Relaxed structures: AuSn

In AuSn, every Au atom was replaced by Cu or In. Each began in the structure of AuSn, and the atoms and the lattice relaxed within its symmetry.

AuSn (P63/mmc), relaxed in PBE (GPAW):
{"group": "P6_3/mmc", "cell": {"a": 4.404, "c": 5.692}, "sites": [["Au", "2a", 0, 0, 0], ["Sn", "2c", "1/3", "2/3", 0.25]]}

AuSn (P63/mmc), relaxed in PBE+D3(BJ) (CP2K):
{"group": "P6_3/mmc", "cell": {"a": 4.373, "c": 5.587}, "sites": [["Au", "2a", 0, 0, 0], ["Sn", "2c", "1/3", "2/3", 0.25]]}

InSn (P63/mmc), relaxed in PBEsol (our DFT code):
{"group": "P6_3/mmc", "cell": {"a": 4.502, "c": 6.451}, "sites": [["In", "2a", 0, 0, 0], ["Sn", "2c", "1/3", "2/3", 0.25]]}

InSn (P63/mmc), relaxed in PBE+D3(BJ) (CP2K):
{"group": "P6_3/mmc", "cell": {"a": 4.541, "c": 6.524}, "sites": [["In", "2a", 0, 0, 0], ["Sn", "2c", "1/3", "2/3", 0.25]]}

CuSn (P63/mmc), held on the lattice of AuSn, relaxed in PBEsol (our DFT code):
{"group": "P6_3/mmc", "cell": {"a": 4.336, "c": 5.54}, "sites": [["Cu", "2a", 0, 0, 0], ["Sn", "2c", "1/3", "2/3", 0.25]]}

CuSn (P63/mmc), held on the lattice of AuSn, relaxed in PBE (GPAW):
{"group": "P6_3/mmc", "cell": {"a": 4.403, "c": 5.692}, "sites": [["Cu", "2a", 0, 0, 0], ["Sn", "2c", "1/3", "2/3", 0.25]]}
